Crystal record: PdPtGe2 (Pmc21)

PdPtGe2 was modelled from PdNiGe2 (Pmm2; itself made from NiSi by substitution) by replacing Ni by Pt, then relaxing it anew from a structure of space group Pmc21.

Method
Structure relaxed by PBEsol in the program GPAW. Relaxed separately: the machine-learned potential MACE-MPA-0.

Computing times, on virtual CPUs of a shared server
Method | k-points | One run
PBEsol (GPAW) | 11×7×7 | 1.7 min on 4 CPUs
r2SCAN (VASP) | 11×7×7 | not given
MACE-MPA-0 | n/a | under 1 s on 1 CPU
One run is the wall time to compute the 8-atom cell from scratch, at fixed geometry with those k-points, plus any analysis of its bands, orbitals and charges, which differs between methods.

The density of states is a broadened average over interpolated bands, and can be 20% or more from the value at the Fermi level itself.

Properties
Method | Formation energy (eV/atom) | Volume per atom (Å³) | Bulk modulus (GPa) | Density of states at E_F (states/eV per atom)
PBEsol | −0.519 | 16.01 | n/a | 0.29
MACE-MPA-0 | −0.475 | 16.64 | 128 | n/a

It has no band gap in PBEsol.

Stability
At 0 K, MACE-MPA-0 finds no imaginary vibration in a supercell of 64 atoms.

Structure
The crystal is orthorhombic (Pmc21). Its primitive cell in extended XYZ format, in Å:
8
Lattice="3.6437 0 0 0 6.1384 0 0 0 5.7279" pbc="T T T"
Pt 1.822 0.381 2.845
Pt 1.822 5.757 5.709
Ge 1.822 4.079 1.802
Ge 1.822 2.059 4.666
Ge 0 5.122 3.924
Ge 0 1.017 1.06
Pd 0 2.718 2.884
Pd 0 3.42 0.02